Relaxed structures: PdS

Films of PdS with (101) faces were cut to different thicknesses. Each has the bulk's composition, and bare surfaces. The in-plane lattice was held at the bulk's, and all atoms relaxed.

PdS (P42/mmc), relaxed in r2SCAN+rVV10:
{"group": "P4_2/mmc", "cell": {"a": 3.471, "c": 6.175}, "sites": [["Pd", "2c", 0, 0.5, 0], ["S", "2e", 0, 0, 0.25]]}

The (101) surface of PdS (P42/mmc), 6.0 Å film, relaxed in r2SCAN:
8
Lattice="7.088 0 0 0 3.4977 0 0 0 17.5278" pbc="T T F"
S 3.974 0 6.769
S 7.036 0 7.188
Pd 5.466 1.749 7.24
Pd 2.079 0 8.066
Pd 6.864 0 9.462
S 1.906 0 10.34
Pd 3.476 1.749 10.288
S 4.968 0 10.759

The (101) surface of PdS (P42/mmc), 6.0 Å film, relaxed in PBEsol:
8
Lattice="7.0077 0 0 0 3.4766 0 0 0 17.5278" pbc="T T F"
S 3.959 0 6.826
S 6.979 0 7.182
Pd 5.43 1.738 7.298
Pd 2.072 0 8.084
Pd 6.769 0 9.444
Pd 3.412 1.738 10.229
S 1.862 0 10.346
S 4.882 0 10.701

The (101) surface of PdS (P42/mmc), 6.0 Å film, relaxed in r2SCAN+rVV10:
8
Lattice="7.0827 0 0 0 3.4716 0 0 0 17.5278" pbc="T T F"
S 3.976 0 6.791
S 7.051 0 7.178
Pd 5.472 1.736 7.263
Pd 2.084 0 8.078
Pd 6.852 0 9.45
S 1.885 0 10.349
Pd 3.464 1.736 10.264
S 4.96 0 10.737

The (101) surface of PdS (P42/mmc), 9.1 Å film, relaxed in r2SCAN:
12
Lattice="7.088 0 0 0 3.4977 0 0 0 20.5464" pbc="T T F"
S 3.876 0 6.559
Pd 1.776 0 7.343
Pd 5.176 1.749 7.385
S 6.59 0 7.992
S 2.248 0 9.541
Pd 0.055 0 10.273
Pd 3.599 1.749 10.273
S 4.951 0 11.005
S 0.608 0 12.554
Pd 5.422 0 13.203
Pd 2.022 1.749 13.162
S 3.323 0 13.988

The (101) surface of PdS (P42/mmc), 9.1 Å film, relaxed in PBEsol:
12
Lattice="7.0077 0 0 0 3.4766 0 0 0 20.5464" pbc="T T F"
S 3.823 0 6.609
Pd 1.732 0 7.368
Pd 5.095 1.738 7.441
S 6.496 0 8.017
S 2.225 0 9.548
Pd 0.054 0 10.273
Pd 3.558 1.738 10.273
S 4.892 0 10.998
S 0.621 0 12.53
Pd 2.022 1.738 13.105
Pd 5.385 0 13.178
S 3.294 0 13.937

The (101) surface of PdS (P42/mmc), 9.1 Å film, relaxed in r2SCAN+rVV10:
12
Lattice="7.0827 0 0 0 3.4716 0 0 0 20.5464" pbc="T T F"
S 3.836 0 6.573
Pd 1.74 0 7.35
Pd 5.132 1.736 7.415
S 6.556 0 8.008
S 2.24 0 9.539
Pd 0.055 0 10.273
Pd 3.596 1.736 10.273
S 4.953 0 11.008
S 0.636 0 12.539
Pd 2.061 1.736 13.131
Pd 5.453 0 13.197
S 3.356 0 13.974

The (101) surface of PdS (P42/mmc), 12.1 Å film, relaxed in r2SCAN:
16
Lattice="7.088 0 0 0 3.4977 0 0 0 23.5649" pbc="T T F"
S 3.862 0 6.562
Pd 1.753 0 7.321
Pd 5.148 1.749 7.419
S 6.578 0 7.998
S 2.256 0 9.512
Pd 3.647 1.749 10.143
Pd 0.053 0 10.262
S 4.939 0 10.997
S 0.515 0 12.568
Pd 5.401 0 13.303
Pd 1.806 1.749 13.422
S 3.198 0 14.053
S 5.964 0 15.566
Pd 0.306 1.749 16.146
Pd 3.701 0 16.244
S 1.591 0 17.003

The (101) surface of PdS (P42/mmc), 12.1 Å film, relaxed in PBEsol:
16
Lattice="7.0077 0 0 0 3.4766 0 0 0 23.5649" pbc="T T F"
S 3.825 0 6.628
Pd 1.722 0 7.355
Pd 5.08 1.738 7.495
S 6.502 0 8.038
S 2.253 0 9.527
Pd 3.64 1.738 10.114
Pd 0.07 0 10.278
S 4.893 0 10.994
S 0.498 0 12.571
Pd 5.321 0 13.287
Pd 1.752 1.738 13.451
S 3.139 0 14.038
S 5.897 0 15.527
Pd 0.312 1.738 16.069
Pd 3.67 0 16.21
S 1.566 0 16.937

The (101) surface of PdS (P42/mmc), 12.1 Å film, relaxed in r2SCAN+rVV10:
16
Lattice="7.0827 0 0 0 3.4716 0 0 0 23.5649" pbc="T T F"
S 3.816 0 6.581
Pd 1.71 0 7.334
Pd 5.097 1.736 7.453
S 6.538 0 8.019
S 2.236 0 9.518
Pd 3.634 1.736 10.144
Pd 0.041 0 10.268
S 4.928 0 11.003
S 0.522 0 12.562
Pd 5.409 0 13.297
Pd 1.816 1.736 13.42
S 3.213 0 14.047
S 5.994 0 15.546
Pd 0.352 1.736 16.112
Pd 3.739 0 16.231
S 1.633 0 16.984

The (101) surface of PdS (P42/mmc), 15.1 Å film, relaxed in r2SCAN:
20
Lattice="7.088 0 0 0 3.4977 0 0 0 26.5835" pbc="T T F"
S 3.853 0 6.551
Pd 1.748 0 7.315
Pd 5.142 1.749 7.399
S 6.569 0 7.978
S 2.244 0 9.508
Pd 0.038 0 10.243
Pd 3.626 1.749 10.168
S 4.933 0 11.002
S 0.518 0 12.535
Pd 5.399 0 13.292
Pd 1.855 1.749 13.292
S 3.191 0 14.048
S 5.864 0 15.582
Pd 3.671 0 16.34
Pd 0.083 1.749 16.415
S 1.465 0 17.076
S 4.228 0 18.605
Pd 5.655 1.749 19.184
Pd 1.961 0 19.268
S 6.944 0 20.033

The (101) surface of PdS (P42/mmc), 15.1 Å film, relaxed in PBEsol:
20
Lattice="7.0077 0 0 0 3.4766 0 0 0 26.5835" pbc="T T F"
S 3.817 0 6.633
Pd 1.718 0 7.364
Pd 5.072 1.738 7.493
S 6.493 0 8.027
S 2.249 0 9.536
Pd 3.625 1.738 10.158
Pd 0.061 0 10.266
S 4.898 0 11.015
S 0.519 0 12.542
Pd 5.337 0 13.292
Pd 1.834 1.738 13.292
S 3.149 0 14.041
S 5.777 0 15.568
Pd 3.606 0 16.317
Pd 0.042 1.738 16.426
S 1.418 0 17.047
S 4.182 0 18.556
Pd 5.602 1.738 19.091
Pd 1.949 0 19.219
S 6.858 0 19.951

The (101) surface of PdS (P42/mmc), 15.1 Å film, relaxed in r2SCAN+rVV10:
20
Lattice="7.0827 0 0 0 3.4716 0 0 0 26.5835" pbc="T T F"
S 3.791 0 6.579
Pd 1.689 0 7.336
Pd 5.075 1.736 7.443
S 6.513 0 8.006
S 2.211 0 9.521
Pd 3.598 1.736 10.177
Pd 0.013 0 10.256
S 4.909 0 11.014
S 0.512 0 12.537
Pd 5.394 0 13.292
Pd 1.853 1.736 13.292
S 3.194 0 14.046
S 5.88 0 15.569
Pd 3.694 0 16.327
Pd 0.108 1.736 16.406
S 1.496 0 17.063
S 4.276 0 18.577
Pd 5.714 1.736 19.141
Pd 2.017 0 19.247
S 6.998 0 20.005
